Crystal record: WHfS2Te2 (P-3m1)

WHfS2Te2 was built from WMoS2Te2 (P-3m1; itself made from MoS2 by substitution) by replacing Mo by Hf.

Method
The geometry is from r2SCAN+D3(BJ) (VASP, 450 eV cutoff) under symmetry constraints. Single-point runs followed with the hybrid HSE06+D3(BJ) (VASP).

Computing times, on virtual CPUs of a shared Intel Xeon server
Method | k-points | One run
r2SCAN+D3(BJ) (VASP) | 11×11×1 | not given
r2SCAN+D3(BJ) (GPAW) | 11×11×1 | 3.1 min on 8 CPUs
rSCAN (VASP) | 11×11×1 | not given
HSE06+D3(BJ) (VASP) | 10×10×1 | not given
One run is the wall time to compute the 12-atom cell from scratch, at fixed geometry with those k-points, plus any analysis of its bands, orbitals and charges, which differs between methods. HSE06+D3(BJ) (VASP) takes its exact exchange from every second k-point along each axis.

The formation energy's elemental references include the S8 molecule. HSE06+D3(BJ) tends to make a metal's bands too wide and its moments too large, so a GGA is often nearer to measurement. The density of states is a broadened average over interpolated bands, and can be 20% or more from the value at the Fermi level itself.

Structure
{"space_group": "P-3m1 (No. 164)", "abc_angstrom": [3.315, 3.315, 28.025], "angles": [90, 90, 120], "sites": [["S", "2d", 0.6667, 0.3333, 0.0548], ["S", "2d", 0.6667, 0.3333, 0.1629], ["Hf", "2d", 0.6667, 0.3333, 0.359], ["Te", "2d", 0.3333, 0.6667, 0.4367], ["Te", "2d", 0.3333, 0.6667, 0.2814], ["W", "2d", 0.3333, 0.6667, 0.1088]]}

Properties
Method | Formation energy (eV/atom) | Volume per atom (Å³) | Density of states within 0.4 eV of E_F (states/eV per atom)
r2SCAN+D3(BJ) | −0.664 | 22.23 | 0.45
HSE06+D3(BJ) | n/a | n/a | 0.38

It has no band gap in r2SCAN+D3(BJ), and the states at the Fermi level are mainly Te p and Hf d. It has none in HSE06+D3(BJ) either.